Crystal record: Au4Te2SeS (Cm)

This crystal was modelled from Ag2TeS (Cmc21) by replacing Ag by Au, then replacing 50% of the S by Se in an ordered pattern.

Method
The geometry is from PBEsol (our DFT code, 420 eV cutoff) under symmetry constraints. Values from the hybrid HSE06 (our DFT code) and the hybrid HSE03+SOC (our DFT code) follow a separate relaxation.

Computing times, on virtual CPUs of a shared AMD EPYC server
Method | k-points | One run
PBEsol (our DFT code) | 9×9×4 | 2.2 min on 1 CPU
HSE03+SOC (our DFT code) | 7×7×3 | 5.9 min on 16 CPUs
HSE06 (our DFT code) | 7×7×3 | 1.7 min on 6 CPUs
One run is the wall time to compute the 8-atom cell from scratch, at fixed geometry with those k-points, plus any analysis of its bands, orbitals and charges, which differs between methods.

The formation energy's elemental references include the S8 molecule. HSE06 tends to make a metal's bands too wide and its moments too large, so a GGA is often nearer to measurement. HSE03+SOC tends to make a metal's bands too wide and its moments too large, so a GGA is often nearer to measurement. HSE03 is the screened hybrid HSE with about the range that was first printed for it, which is shorter than HSE06's. The density of states is a broadened average over interpolated bands, and can be 20% or more from the value at the Fermi level itself.

Properties
Method | Formation energy (eV/atom) | Volume per atom (Å³) | Bulk modulus (GPa) | Density of states within 0.4 eV of E_F (states/eV per atom)
PBEsol | 0.073 | 23.97 | 49 | 0.31
HSE06 | 0.070 | 26.25 | n/a | 0.21
HSE03+SOC | n/a | 26.47 | n/a | 0.19

It has no band gap in PBEsol. It has none in HSE03+SOC or HSE06 either. The machine-learned potential PET-MAD-S 1.6 disagrees on the bulk modulus, giving 28 GPa. r2SCAN in our DFT code has no result, as it relaxes the crystal to another structure. r2SCAN in the program VASP has no result, as it relaxes the crystal to another structure.

Stability
At 0 K, PBEsol finds no imaginary vibration at the zone centre. In PBEsol it is unstable against its elements.

Structure
data_Au4Te2SeS
_symmetry_space_group_name_H-M 'Cm'
_symmetry_Int_Tables_number 8
_cell_length_a 11.529
_cell_length_b 4.066
_cell_length_c 8.183
_cell_angle_alpha 90
_cell_angle_beta 91.33
_cell_angle_gamma 90
loop_
_atom_site_label
_atom_site_fract_x
_atom_site_fract_y
_atom_site_fract_z
Se1 0.3382 0 0.8178
S1 0.6645 0 0.3294
Au1 0.0889 0 0.9772
Au2 0.912 0 0.4665
Au3 0.2768 0 0.3588
Au4 0.7129 0 0.8567
Te1 0.4721 0 0.0966
Te2 0.5346 0 0.5846